Relaxed structures: YNbO4

Superlattices of YNbO4 and YTaO4 were built with (010) interfaces. Each has n planes of Nb and then n of Ta, and n was varied. Indices refer to the conventional cell of the ordered crystal (P21). Each stands free: its atoms and lattice relaxed, so the two kinds of layer share one in-plane lattice. The two pure crystals are given unstrained, in the same structure.

Y2TaNbO8 (P1), 1 + 1 superlattice, relaxed in PBE (GPAW):
12
Lattice="-0.011 -0.0046 -5.2146 0.7471 -5.1559 -0.0029 -5.4165 -0.0115 -0.0115" pbc="T T T"
Nb 0.313 -3.726 -4.906
O -1.442 -4.529 -4.57
O -3.794 -2.423 -3.876
O -0.793 -2.272 -3.771
O -4.322 -4.953 -3.664
Y -2.374 -3.754 -2.709
Ta -4.993 -1.487 -2.32
O -3.231 -0.63 -1.965
O -0.894 -2.744 -1.282
O -3.895 -2.891 -1.16
O -0.364 -0.216 -1.038
Y -2.292 -1.406 -0.113

Y2TaNbO8 (P1), 2 + 2 superlattice, relaxed in PBE (GPAW):
24
Lattice="0.7472 -5.1564 -0.0013 -5.4168 -0.0115 -0.0004 -0.0008 -0.0027 -10.4287" pbc="T T T"
Nb 0.322 -3.699 -10.118
O -1.425 -4.532 -9.781
O -3.785 -2.409 -9.08
O -0.784 -2.268 -8.976
O -4.307 -4.946 -8.877
Y -2.363 -3.751 -7.921
Ta -4.98 -1.469 -7.521
O -3.222 -0.62 -7.171
O -0.882 -2.74 -6.481
O -3.884 -2.884 -6.381
O -0.355 -0.204 -6.252
Y -2.298 -1.407 -5.309
Ta 0.32 -3.703 -4.914
O -1.448 -4.537 -4.561
O -3.779 -2.437 -3.886
O -0.779 -2.281 -3.763
O -4.313 -4.96 -3.64
Y -2.385 -3.767 -2.711
Nb -5.005 -1.463 -2.297
O -3.245 -0.654 -1.955
O -0.893 -2.756 -1.27
O -3.895 -2.911 -1.142
O -0.365 -0.234 -1.049
Y -2.295 -1.415 -0.107

YTaO4 (P21), relaxed in PBE (GPAW):
{"group": "P2_1", "cell": {"a": 5.196, "b": 5.219, "c": 5.418, "beta": 97.93}, "sites": [["O", "2a", 0.0419, 0.3098, 0.0675], ["O", "2a", 0.1238, 0.1203, 0.608], ["O", "2a", 0.4411, 0.7782, 0.2061], ["O", "2a", 0.4693, 0.7561, 0.7649], ["Ta", "2a", 0.2808, 0.0544, 0.9579], ["Y", "2a", 0.2726, 0.4811, 0.4624]]}
